Relaxed structures: PtSi

In PtSi, one Pt atom in 16 was replaced by Be or Sc. All runs used one cell of 32 atoms, in which the atoms and the lattice relaxed.

Be substituting for Pt in PtSi (Pnma), 1 in 16, relaxed in r2SCAN (our DFT code):
32
Lattice="-5.5464 0 -5.9644 5.5393 0 -5.9575 5.5428 -7.2314 0.0034" pbc="T T T"
Si 1.779 -2.716 -11.424
Pt -0.045 -0.889 -10.781
Pt 2.745 -4.5 -10.025
Si 4.565 -6.327 -9.395
Si 0.957 -4.528 -8.451
Si 6.532 -4.491 -8.452
Si 0.989 -0.933 -8.455
Pt 2.791 -2.646 -7.775
Pt 2.802 -6.327 -7.74
Be 8.397 -6.327 -7.669
Pt 5.72 -6.327 -7.16
Pt 0.02 -2.711 -7.128
Pt 5.562 -2.713 -7.125
Si 3.752 -4.492 -6.462
Si -1.791 -0.932 -6.465
Si 3.69 -0.839 -6.423
Si 1.749 -6.327 -5.488
Si 7.48 -6.327 -5.54
Si 1.783 -2.707 -5.463
Pt -0.041 -4.534 -4.82
Pt 5.53 -4.523 -4.827
Pt -0.012 -0.901 -4.831
Pt 2.739 -4.555 -4.133
Pt -2.804 -0.869 -4.136
Pt 2.749 -0.923 -4.064
Si 4.474 -6.327 -3.497
Si -0.995 -2.699 -3.487
Si 4.548 -2.725 -3.483
Si 0.96 -0.895 -2.49
Pt 2.795 -2.778 -1.814
Pt 5.457 -6.327 -1.23
Si 3.694 -4.584 -0.462

Be substituting for Pt in PtSi (Pnma), 1 in 16, relaxed in PBEsol (our DFT code):
32
Lattice="-5.5239 0 -5.9206 5.5172 0 -5.9143 5.5206 -7.2195 0.0032" pbc="T T T"
Si 1.782 -2.702 -11.321
Pt -0.026 -0.891 -10.718
Pt 2.756 -4.495 -9.946
Si 4.546 -6.317 -9.346
Si 0.964 -4.52 -8.373
Si 6.488 -4.476 -8.383
Si 0.968 -0.938 -8.386
Pt 2.781 -6.317 -7.691
Be 8.246 -6.317 -7.711
Pt 2.767 -2.645 -7.72
Pt 5.669 -6.317 -7.098
Pt 0.005 -2.711 -7.063
Pt 5.526 -2.704 -7.06
Si 3.74 -4.486 -6.416
Si -1.78 -0.928 -6.419
Si 3.673 -0.814 -6.407
Si 7.444 -6.317 -5.495
Si 1.751 -6.317 -5.434
Si 1.786 -2.712 -5.404
Pt -0.022 -4.523 -4.8
Pt 5.531 -4.519 -4.798
Pt 0.01 -0.895 -4.801
Pt 2.749 -4.567 -4.067
Pt -2.772 -0.847 -4.071
Pt 2.759 -0.92 -4.029
Si 4.487 -6.317 -3.465
Si -0.988 -2.693 -3.472
Si 4.532 -2.721 -3.469
Si 0.967 -0.895 -2.456
Pt 2.771 -2.77 -1.803
Pt 5.436 -6.317 -1.196
Si 3.676 -4.601 -0.489

Be substituting for Pt in PtSi (Pnma), 1 in 16, relaxed in rMS-RPBEl (VASP):
32
Lattice="-5.5135 0 -5.9245 5.5067 0 -5.918 5.5101 -7.2505 0.0033" pbc="T T T"
Si 1.775 -2.721 -11.326
Pt -0.021 -0.895 -10.726
Pt 2.755 -4.516 -9.948
Si 4.538 -6.344 -9.359
Si 0.959 -4.54 -8.374
Si 6.478 -4.496 -8.385
Si 0.968 -0.942 -8.388
Pt 2.77 -6.344 -7.699
Be 8.261 -6.344 -7.682
Pt 2.753 -2.661 -7.728
Pt 5.648 -6.344 -7.102
Pt -0.004 -2.725 -7.068
Pt 5.506 -2.713 -7.065
Si 3.734 -4.507 -6.43
Si -1.776 -0.931 -6.433
Si 3.663 -0.827 -6.408
Si 7.427 -6.344 -5.489
Si 1.751 -6.344 -5.431
Si 1.778 -2.717 -5.405
Pt -0.017 -4.543 -4.804
Pt 5.525 -4.54 -4.804
Pt 0.015 -0.897 -4.807
Pt 2.749 -4.572 -4.081
Pt -2.761 -0.866 -4.084
Pt 2.759 -0.922 -4.027
Si 4.472 -6.344 -3.475
Si -0.987 -2.704 -3.48
Si 4.523 -2.733 -3.477
Si 0.963 -0.898 -2.453
Pt 2.756 -2.777 -1.806
Pt 5.428 -6.344 -1.197
Si 3.666 -4.611 -0.487

Be substituting for Pt in PtSi (Pnma), 1 in 16, relaxed in HSE06 (our DFT code):
32
Lattice="-5.5285 0 -5.9309 5.5252 0 -5.9276 5.5268 -7.2109 0.0016" pbc="T T T"
Si 1.785 -2.705 -11.356
Pt -0.04 -0.883 -10.731
Pt 2.747 -4.491 -9.969
Si 4.551 -6.31 -9.354
Si 0.961 -4.514 -8.401
Si 6.507 -4.48 -8.397
Si 0.98 -0.928 -8.399
Pt 2.788 -6.31 -7.709
Be 8.364 -6.31 -7.661
Pt 2.781 -2.644 -7.745
Pt 5.671 -6.31 -7.109
Pt 0.018 -2.709 -7.078
Pt 5.545 -2.699 -7.077
Si 3.74 -4.48 -6.428
Si -1.786 -0.928 -6.43
Si 3.679 -0.835 -6.406
Si 1.754 -6.31 -5.452
Si 7.46 -6.31 -5.523
Si 1.787 -2.703 -5.427
Pt -0.039 -4.525 -4.802
Pt 5.524 -4.509 -4.809
Pt -0.003 -0.9 -4.811
Pt 2.734 -4.548 -4.096
Pt -2.793 -0.86 -4.098
Pt 2.748 -0.917 -4.04
Si 4.482 -6.31 -3.48
Si -0.989 -2.692 -3.474
Si 4.538 -2.716 -3.473
Si 0.963 -0.894 -2.472
Pt 2.782 -2.764 -1.816
Pt 5.454 -6.31 -1.211
Si 3.681 -4.573 -0.477

Sc substituting for Pt in PtSi (Pnma), 1 in 16, relaxed in r2SCAN (our DFT code):
32
Lattice="-5.6155 0 -6.0271 5.6223 0 -6.0332 5.6189 -7.1969 -0.0031" pbc="T T T"
Si 1.827 -2.733 -11.592
Pt -0.041 -0.876 -10.867
Pt 2.816 -4.446 -10.081
Si 4.61 -6.297 -9.475
Si 1.003 -4.508 -8.554
Si 6.521 -4.376 -8.588
Si 0.903 -1.021 -8.585
Sc 8.353 -6.297 -8.058
Pt 2.838 -2.5 -7.858
Pt 2.87 -6.297 -7.787
Pt 5.758 -6.297 -7.238
Pt 0.018 -2.757 -7.185
Pt 5.637 -2.641 -7.188
Si 3.818 -4.413 -6.531
Si -1.801 -0.985 -6.527
Si 3.784 -0.814 -6.401
Si 1.824 -2.665 -5.562
Si 1.787 -6.297 -5.537
Si 7.572 -6.297 -5.518
Pt 5.658 -4.474 -4.918
Pt 0.039 -0.924 -4.915
Pt -0.044 -4.521 -4.836
Pt 2.757 -4.479 -4.267
Pt -2.862 -0.918 -4.263
Pt 2.813 -0.952 -4.051
Si 4.742 -6.297 -3.649
Si 4.606 -2.756 -3.504
Si -1.013 -2.641 -3.501
Si 0.999 -0.89 -2.524
Pt 2.834 -2.898 -1.828
Pt 5.604 -6.297 -1.255
Si 3.78 -4.584 -0.371

Sc substituting for Pt in PtSi (Pnma), 1 in 16, relaxed in PBEsol (our DFT code):
32
Lattice="-5.5746 0 -5.9978 5.5786 0 -6.0013 5.5766 -7.1894 -0.0017" pbc="T T T"
Si 1.812 -2.729 -11.52
Pt -0.016 -0.88 -10.827
Pt 2.813 -4.442 -10.022
Si 4.572 -6.291 -9.448
Si 0.998 -4.499 -8.494
Si 6.465 -4.372 -8.535
Si 0.889 -1.02 -8.534
Sc 8.263 -6.291 -8.015
Pt 2.822 -6.291 -7.762
Pt 2.793 -2.501 -7.828
Pt 5.675 -6.291 -7.193
Pt -0.007 -2.753 -7.134
Pt 5.57 -2.639 -7.136
Si 3.789 -4.412 -6.515
Si -1.787 -0.98 -6.513
Si 3.757 -0.81 -6.384
Si 1.781 -6.291 -5.499
Si 7.503 -6.291 -5.481
Si 1.81 -2.663 -5.52
Pt 5.631 -4.482 -4.897
Pt 0.055 -0.91 -4.895
Pt -0.018 -4.512 -4.827
Pt 2.767 -4.478 -4.233
Pt -2.81 -0.914 -4.231
Pt 2.811 -0.95 -4.023
Si 4.687 -6.291 -3.62
Si 4.577 -2.754 -3.496
Si -1 -2.638 -3.494
Si 0.996 -0.893 -2.495
Pt 2.791 -2.891 -1.829
Pt 5.546 -6.291 -1.229
Si 3.755 -4.582 -0.384

Sc substituting for Pt in PtSi (Pnma), 1 in 16, relaxed in rMS-RPBEl (VASP):
32
Lattice="-5.5748 0 -5.9984 5.5758 0 -5.9991 5.5753 -7.2244 -0.0004" pbc="T T T"
Si 1.807 -2.745 -11.513
Pt -0.012 -0.887 -10.826
Pt 2.817 -4.462 -10.016
Si 4.572 -6.321 -9.455
Si 0.998 -4.518 -8.487
Si 6.45 -4.388 -8.531
Si 0.875 -1.031 -8.531
Sc 8.263 -6.321 -8.015
Pt 2.821 -6.321 -7.764
Pt 2.781 -2.522 -7.828
Pt 5.664 -6.321 -7.185
Pt -0.018 -2.768 -7.131
Pt 5.558 -2.65 -7.131
Si 3.787 -4.436 -6.52
Si -1.788 -0.983 -6.52
Si 3.755 -0.824 -6.378
Si 1.781 -6.321 -5.493
Si 7.495 -6.321 -5.463
Si 1.807 -2.673 -5.515
Pt 5.633 -4.499 -4.898
Pt 0.058 -0.919 -4.897
Pt -0.012 -4.532 -4.828
Pt 2.766 -4.493 -4.236
Pt -2.809 -0.925 -4.235
Pt 2.817 -0.956 -4.018
Si 4.704 -6.321 -3.631
Si 4.57 -2.771 -3.5
Si -1.006 -2.648 -3.5
Si 0.997 -0.9 -2.488
Pt 2.781 -2.896 -1.829
Pt 5.554 -6.321 -1.226
Si 3.754 -4.594 -0.379

Sc substituting for Pt in PtSi (Pnma), 1 in 16, relaxed in r2SCAN+SOC (our DFT code):
32
Lattice="-5.6068 0 -6.0133 5.6142 0 -6.0201 5.6105 -7.2052 -0.0034" pbc="T T T"
Si 1.826 -2.738 -11.562
Pt -0.039 -0.882 -10.843
Pt 2.814 -4.453 -10.057
Si 4.606 -6.305 -9.457
Si 6.511 -4.382 -8.567
Si 0.9 -1.022 -8.564
Si 0.999 -4.512 -8.533
Sc 8.341 -6.305 -8.043
Pt 2.866 -6.305 -7.771
Pt 2.834 -2.503 -7.841
Pt 5.747 -6.305 -7.221
Pt 0.017 -2.758 -7.168
Pt 5.628 -2.646 -7.172
Si 3.809 -4.418 -6.518
Si -1.802 -0.985 -6.515
Si 3.78 -0.815 -6.39
Si 1.786 -6.305 -5.521
Si 7.562 -6.305 -5.505
Si 1.822 -2.665 -5.546
Pt 5.651 -4.48 -4.91
Pt 0.041 -0.923 -4.906
Pt -0.043 -4.522 -4.826
Pt 2.753 -4.482 -4.256
Pt -2.858 -0.922 -4.252
Pt 2.81 -0.951 -4.04
Si 4.736 -6.305 -3.643
Si 4.6 -2.761 -3.5
Si -1.01 -2.643 -3.497
Si 0.996 -0.891 -2.516
Pt 2.83 -2.901 -1.825
Pt 5.597 -6.305 -1.25
Si 3.776 -4.589 -0.373

Sc substituting for Pt in PtSi (Pnma), 1 in 16, relaxed in HSE06 (our DFT code):
32
Lattice="-5.59 0 -6.002 5.6001 0 -6.0112 5.5951 -7.1786 -0.0046" pbc="T T T"
Si 1.829 -2.721 -11.544
Pt -0.035 -0.867 -10.833
Pt 2.819 -4.431 -10.032
Si 4.595 -6.281 -9.44
Si 1.006 -4.496 -8.515
Si 6.485 -4.361 -8.55
Si 0.89 -1.023 -8.545
Sc 8.307 -6.281 -8.024
Pt 2.852 -6.281 -7.769
Pt 2.82 -2.497 -7.84
Pt 5.72 -6.281 -7.198
Pt 5.608 -2.628 -7.153
Pt 0.013 -2.756 -7.148
Si 3.805 -4.401 -6.511
Si -1.79 -0.983 -6.507
Si 3.762 -0.814 -6.381
Si 1.787 -6.281 -5.52
Si 7.544 -6.281 -5.485
Si 1.824 -2.663 -5.537
Pt 5.653 -4.465 -4.909
Pt 0.058 -0.919 -4.905
Pt -0.04 -4.517 -4.826
Pt 2.748 -4.476 -4.245
Pt -2.847 -0.908 -4.241
Pt 2.814 -0.953 -4.025
Si 4.721 -6.281 -3.643
Si 4.589 -2.757 -3.502
Si -1.006 -2.627 -3.497
Si 1.001 -0.888 -2.508
Pt 2.815 -2.887 -1.833
Pt 5.581 -6.281 -1.245
Si 3.757 -4.57 -0.374

Sc substituting for Pt in PtSi (Pnma), 1 in 16, relaxed in rev-vdW-DF2 (CP2K):
32
Lattice="-5.6524 0 -6.0342 5.6534 0 -6.0349 5.6529 -7.2631 -0.0004" pbc="T T T"
Si 1.821 -2.761 -11.576
Pt -0.037 -0.893 -10.879
Pt 2.836 -4.49 -10.081
Si 4.626 -6.355 -9.504
Si 6.568 -4.42 -8.573
Si 0.915 -1.027 -8.573
Si 1.017 -4.547 -8.534
Sc 8.388 -6.355 -8.062
Pt 2.844 -2.528 -7.863
Pt 2.877 -6.355 -7.795
Pt 5.781 -6.355 -7.236
Pt 0.005 -2.778 -7.186
Pt 5.658 -2.669 -7.186
Si 3.847 -4.459 -6.555
Si -1.806 -0.989 -6.555
Si 3.822 -0.816 -6.434
Si 1.784 -6.355 -5.526
Si 7.607 -6.355 -5.501
Si 1.821 -2.686 -5.542
Pt 5.696 -4.523 -4.923
Pt 0.043 -0.924 -4.922
Pt -0.038 -4.554 -4.845
Pt 2.782 -4.523 -4.263
Pt -2.871 -0.924 -4.263
Pt 2.835 -0.958 -4.047
Si 4.739 -6.355 -3.66
Si 4.623 -2.786 -3.528
Si -1.03 -2.661 -3.528
Si 1.017 -0.901 -2.499
Pt 2.844 -2.919 -1.829
Pt 5.628 -6.355 -1.245
Si 3.822 -4.632 -0.399
